Relaxed structures from a DFT study of Sc on Hf's site in HfO2 (P42/nmc)

They can include metastable forms and reference structures, such as a clean host or a free molecule. Learned potentials proposed many of the starting structures, and made any amorphous part.

A periodic cell (Hf19O40Sc, charge -1), relaxed in HSE06:
60
Lattice="3.5764 7.1528 -5.2019 3.5764 7.1528 5.2019 7.1528 -3.5764 -5.2019" pbc="T T T"
O 9.832 2.657 -8.085
O 8.073 4.477 -7.527
Hf 6.29 4.475 -6.492
Hf 9.88 4.475 -6.503
O 6.282 2.683 -5.494
O 9.813 2.678 -5.496
O 6.272 6.269 -5.469
O 9.82 6.274 -5.499
O 13.416 9.812 -5.483
O 8.056 0.884 -4.914
O 4.496 4.467 -4.919
O 8.038 4.478 -4.915
O 11.601 8.043 -4.923
O 8.045 8.058 -4.944
Hf 8.057 -0.914 -3.903
Hf 4.454 2.672 -3.911
Hf 8.05 2.682 -3.903
Hf 11.63 6.249 -3.918
Hf 4.475 6.26 -3.891
Hf 8.039 6.274 -3.899
Hf 8.045 9.828 -3.892
Hf 11.623 9.831 -3.91
O 6.266 -0.866 -2.889
O 2.672 2.679 -2.86
O 6.251 2.676 -2.891
O 9.85 2.695 -2.893
O 6.257 6.18 -2.875
O 9.834 6.229 -2.889
O 6.262 9.911 -2.875
O 9.838 9.861 -2.881
O 4.477 8.043 -2.371
O 8.047 8.044 -2.368
O 4.464 0.906 -2.337
O 8.05 0.925 -2.313
O 8.05 4.443 -2.312
O 4.453 4.453 -2.309
O 11.601 8.042 -2.324
O 8.067 11.641 -2.31
Hf 2.688 0.894 -1.301
Hf 6.257 0.918 -1.311
Hf 9.843 4.441 -1.312
Hf 2.656 4.463 -1.293
Hf 6.252 4.508 -1.302
Sc 6.26 8.043 -1.298
Hf 9.795 8.039 -1.297
Hf 6.27 11.579 -1.297
O 2.67 2.671 -0.266
O 6.261 2.7 -0.28
O 9.854 6.239 -0.296
O 6.262 6.258 -0.237
O 6.265 9.829 -0.237
O 0.897 0.879 0.256
O 4.449 4.469 0.285
O 8.074 4.466 0.279
O 4.401 8.047 0.269
O 8.125 8.043 0.273
Hf 4.493 6.265 1.288
Hf 8.046 6.26 1.282
O 6.273 6.261 2.342
O 4.486 8.036 2.864

A periodic cell (Hf19O40Sc, net moment 1 μB), relaxed in HSE06:
60
Lattice="3.5764 7.1528 -5.2019 3.5764 7.1528 5.2019 7.1528 -3.5764 -5.2019" pbc="T T T"
O 9.843 2.605 -8.072
O 8.072 4.416 -7.525
Hf 6.289 4.492 -6.486
Hf 9.865 4.474 -6.483
O 6.29 2.71 -5.464
O 9.888 2.664 -5.487
O 6.295 6.294 -5.459
O 13.416 9.868 -5.48
O 9.873 6.281 -5.447
O 8.067 8.071 -4.975
O 8.066 0.91 -4.935
O 4.521 4.511 -4.919
O 8.078 4.489 -4.914
O 11.896 7.894 -4.924
Hf 8.04 -0.871 -3.891
Hf 4.449 2.747 -3.867
Hf 8.033 2.69 -3.886
Hf 4.456 6.297 -3.901
Hf 7.985 6.297 -3.904
Hf 11.638 9.821 -3.903
Hf 11.524 6.177 -3.823
Hf 8.013 9.803 -3.85
O 6.232 -0.853 -2.863
O 9.856 2.624 -2.899
O 2.638 2.655 -2.874
O 6.239 2.671 -2.869
O 9.832 9.816 -2.873
O 6.241 9.947 -2.878
O 6.229 6.192 -2.85
O 9.757 6.23 -2.838
O 4.443 0.914 -2.361
O 4.443 8.051 -2.378
O 7.997 8.057 -2.387
O 8.02 0.932 -2.334
O 4.451 4.384 -2.292
O 8.038 4.398 -2.307
O 11.561 8.018 -2.335
O 8.096 11.641 -2.328
Hf 6.21 0.864 -1.36
Hf 6.263 11.706 -1.384
Hf 2.653 0.92 -1.319
Hf 6.249 4.423 -1.275
Hf 2.621 4.462 -1.32
Hf 9.793 4.518 -1.265
Sc 6.203 7.94 -1.326
Hf 9.752 8.101 -1.308
O 6.459 2.591 -0.269
O 2.669 2.683 -0.265
O 9.806 6.309 -0.258
O 6.328 9.89 -0.271
O 6.28 6.219 -0.24
O 8.03 8.122 0.239
O 0.886 0.918 0.253
O 4.558 4.405 0.279
O 8.091 4.484 0.309
O 4.473 8.039 0.267
Hf 4.506 6.211 1.267
Hf 8.022 6.317 1.261
O 6.268 6.281 2.35
O 4.428 8.06 2.873

A periodic cell (Hf19O40Sc, charge +1), relaxed in DD-RSH-CAM:
60
Lattice="3.5764 7.1528 -5.2019 3.5764 7.1528 5.2019 7.1528 -3.5764 -5.2019" pbc="T T T"
O 9.915 2.91 -8.075
O 7.917 4.467 -7.629
Hf 6.158 4.457 -6.541
Hf 9.566 4.515 -6.482
O 6.295 2.675 -5.537
O 9.797 2.702 -5.455
O 6.214 6.233 -5.487
O 9.75 6.317 -5.477
O 13.474 9.779 -5.5
O 8.053 0.948 -5.013
O 4.513 4.393 -5.006
O 8.027 4.502 -4.99
O 7.98 8.082 -5.004
O 11.629 8.076 -4.995
Hf 8.033 -0.81 -4.011
Hf 4.492 6.151 -3.998
Hf 4.469 2.621 -3.948
Hf 8.027 2.713 -3.949
Hf 8.058 6.32 -3.896
Hf 11.7 6.375 -3.865
Hf 7.99 9.796 -3.894
Hf 11.662 9.888 -3.925
O 6.328 -1.146 -2.9
O 6.247 2.69 -2.912
O 9.782 2.713 -2.875
O 9.886 6.284 -2.909
O 6.202 6.383 -2.854
O 9.832 9.838 -2.941
O 2.733 2.635 -2.832
O 6.183 9.726 -2.844
O 4.502 0.788 -2.393
O 8.002 0.859 -2.406
O 4.463 4.521 -2.395
O 8.025 4.562 -2.385
O 8.16 8.042 -2.447
O 11.725 8.09 -2.424
O 7.962 11.599 -2.399
Hf 9.912 8.042 -1.37
Hf 2.692 0.882 -1.309
Hf 6.252 0.944 -1.305
Hf 9.817 4.446 -1.327
Hf 2.738 4.499 -1.273
Hf 6.245 4.533 -1.336
Sc 6.546 8.01 -1.262
Hf 6.175 11.534 -1.31
O 4.488 8.049 -1.078
O 2.631 2.705 -0.277
O 6.274 2.725 -0.316
O 9.953 6.261 -0.335
O 6.317 6.213 -0.185
O 6.272 9.828 -0.185
O 4.417 4.454 0.227
O 8.159 4.465 0.204
O 8.141 8.009 0.205
O 4.424 8.055 0.34
O 0.94 0.878 0.42
Hf 4.431 6.157 1.343
Hf 8.013 6.224 1.292
O 6.214 6.241 2.347
O 4.472 8.034 2.874

A periodic cell (Hf19O40Sc, net moment 1 μB), relaxed in DD-RSH-CAM:
60
Lattice="3.5764 7.1528 -5.2019 3.5764 7.1528 5.2019 7.1528 -3.5764 -5.2019" pbc="T T T"
O 9.827 2.652 -8.07
O 8.057 4.497 -7.567
Hf 6.256 4.482 -6.533
Hf 9.783 4.518 -6.455
O 6.307 2.686 -5.542
O 9.768 2.699 -5.502
O 6.194 6.264 -5.465
O 9.803 6.331 -5.485
O 13.51 9.821 -5.484
O 8.038 0.946 -4.973
O 4.491 4.379 -4.975
O 8.05 4.53 -4.968
O 7.987 8.083 -4.98
O 11.645 8.069 -4.968
O 4.52 8.032 -4.412
Hf 8.072 -0.756 -3.866
Hf 4.44 2.599 -3.934
Hf 8.038 2.745 -3.949
Hf 4.473 6.089 -3.88
Hf 8.035 6.324 -3.903
Hf 11.629 6.285 -3.931
Hf 11.642 9.841 -3.914
Hf 8.052 9.853 -3.912
O 6.262 -0.865 -2.872
O 2.669 2.631 -2.873
O 6.244 2.628 -2.935
O 9.815 2.729 -2.906
O 9.831 6.171 -2.897
O 6.304 9.914 -2.859
O 9.846 9.903 -2.928
O 6.261 6.197 -2.849
O 4.474 0.897 -2.376
O 8.07 0.893 -2.352
O 7.995 4.426 -2.364
O 4.446 4.451 -2.352
O 8.108 8.027 -2.407
O 11.604 8.021 -2.38
O 8.057 11.681 -2.35
O 4.495 8.075 -2.212
Hf 6.276 0.938 -1.356
Hf 9.757 4.432 -1.356
Hf 2.748 0.901 -1.303
Hf 2.644 4.491 -1.298
Hf 6.225 4.531 -1.304
Sc 6.386 8.022 -1.309
Hf 9.847 8.01 -1.297
Hf 6.285 11.56 -1.296
O 2.586 2.685 -0.278
O 6.24 2.706 -0.314
O 9.955 6.209 -0.297
O 6.261 6.255 -0.223
O 6.257 9.797 -0.24
O 8.095 4.458 0.226
O 8.141 7.999 0.22
O 4.413 4.488 0.251
O 4.336 8.055 0.34
Hf 8.051 6.225 1.289
Hf 4.48 6.268 1.321
O 6.285 6.273 2.334
O 4.482 7.978 3.057

A periodic cell (Hf19O40Sc, charge -1), relaxed in DD-RSH-CAM:
60
Lattice="3.5764 7.1528 -5.2019 3.5764 7.1528 5.2019 7.1528 -3.5764 -5.2019" pbc="T T T"
O 9.832 2.657 -8.09
O 8.073 4.477 -7.522
Hf 6.29 4.475 -6.491
Hf 9.88 4.474 -6.502
O 6.282 2.683 -5.498
O 9.813 2.678 -5.5
O 6.272 6.269 -5.474
O 9.821 6.273 -5.503
O 13.416 9.812 -5.488
O 8.057 0.885 -4.909
O 4.495 4.467 -4.914
O 8.037 4.478 -4.91
O 11.601 8.043 -4.918
O 8.045 8.057 -4.939
Hf 8.057 -0.913 -3.903
Hf 4.454 2.672 -3.911
Hf 8.05 2.682 -3.903
Hf 11.63 6.249 -3.918
Hf 4.475 6.26 -3.891
Hf 8.039 6.274 -3.9
Hf 8.045 9.828 -3.892
Hf 11.622 9.831 -3.91
O 6.266 -0.867 -2.894
O 2.672 2.679 -2.865
O 6.251 2.675 -2.896
O 9.849 2.696 -2.898
O 6.257 6.179 -2.88
O 9.834 6.229 -2.894
O 6.262 9.912 -2.88
O 9.838 9.861 -2.886
O 4.476 8.043 -2.366
O 8.048 8.044 -2.364
O 4.464 0.906 -2.332
O 8.05 0.925 -2.308
O 8.051 4.443 -2.308
O 4.453 4.454 -2.305
O 11.601 8.042 -2.319
O 8.067 11.641 -2.306
Hf 2.688 0.893 -1.301
Hf 6.257 0.918 -1.311
Hf 9.843 4.442 -1.312
Hf 2.656 4.463 -1.293
Hf 6.252 4.508 -1.302
Sc 6.26 8.043 -1.298
Hf 9.795 8.039 -1.296
Hf 6.269 11.58 -1.298
O 2.67 2.671 -0.271
O 6.261 2.7 -0.284
O 9.854 6.239 -0.301
O 6.262 6.256 -0.242
O 6.265 9.831 -0.242
O 0.897 0.879 0.261
O 4.45 4.469 0.29
O 8.074 4.466 0.284
O 4.4 8.047 0.274
O 8.126 8.043 0.278
Hf 4.492 6.265 1.288
Hf 8.046 6.26 1.282
O 6.273 6.261 2.337
O 4.486 8.036 2.869

A periodic cell (Hf19O40Sc, net moment 1 μB), relaxed in DD-RSH-CAM:
60
Lattice="3.5764 7.1528 -5.2019 3.5764 7.1528 5.2019 7.1528 -3.5764 -5.2019" pbc="T T T"
O 9.809 2.593 -8.078
O 8.053 4.466 -7.496
Hf 6.265 4.494 -6.471
Hf 9.846 4.516 -6.494
O 6.28 2.713 -5.457
O 9.937 2.714 -5.494
O 6.3 6.29 -5.46
O 13.438 9.868 -5.482
O 9.855 6.288 -5.415
O 8.1 0.938 -4.927
O 4.515 4.502 -4.9
O 8.076 4.49 -4.889
O 11.862 7.93 -4.926
O 8.058 8.073 -4.934
Hf 8.02 -0.869 -3.926
Hf 4.497 2.697 -3.892
Hf 8.027 2.699 -3.869
Hf 4.427 6.289 -3.906
Hf 7.958 6.302 -3.896
Hf 8.016 9.827 -3.855
Hf 11.613 9.77 -3.921
Hf 11.461 6.244 -3.797
O 2.64 2.624 -3.05
O 6.22 9.989 -2.956
O 9.854 2.617 -2.898
O 9.835 9.788 -2.861
O 6.245 -0.865 -2.827
O 6.252 2.675 -2.85
O 6.207 6.188 -2.846
O 9.708 6.26 -2.798
O 4.417 8.03 -2.394
O 4.447 0.923 -2.318
O 7.999 0.938 -2.324
O 4.441 4.365 -2.286
O 8.027 4.399 -2.284
O 11.56 7.979 -2.323
O 7.965 8.082 -2.343
O 8.087 11.629 -2.31
Hf 6.23 11.729 -1.391
Hf 2.634 0.905 -1.339
Hf 6.205 0.881 -1.327
Hf 6.227 4.418 -1.269
Hf 2.63 4.506 -1.316
Hf 9.785 4.513 -1.257
Sc 6.163 7.866 -1.35
Hf 9.72 8.077 -1.279
O 6.554 9.792 -0.468
O 2.678 2.693 -0.365
O 6.4 2.618 -0.254
O 6.282 6.201 -0.221
O 9.883 6.267 -0.236
O 0.927 0.903 0.25
O 4.555 8.119 0.249
O 4.536 4.436 0.295
O 8.106 4.46 0.324
O 8.195 8.026 0.314
Hf 4.503 6.264 1.252
Hf 8.035 6.263 1.308
O 6.25 6.307 2.353
O 4.4 8.08 2.859
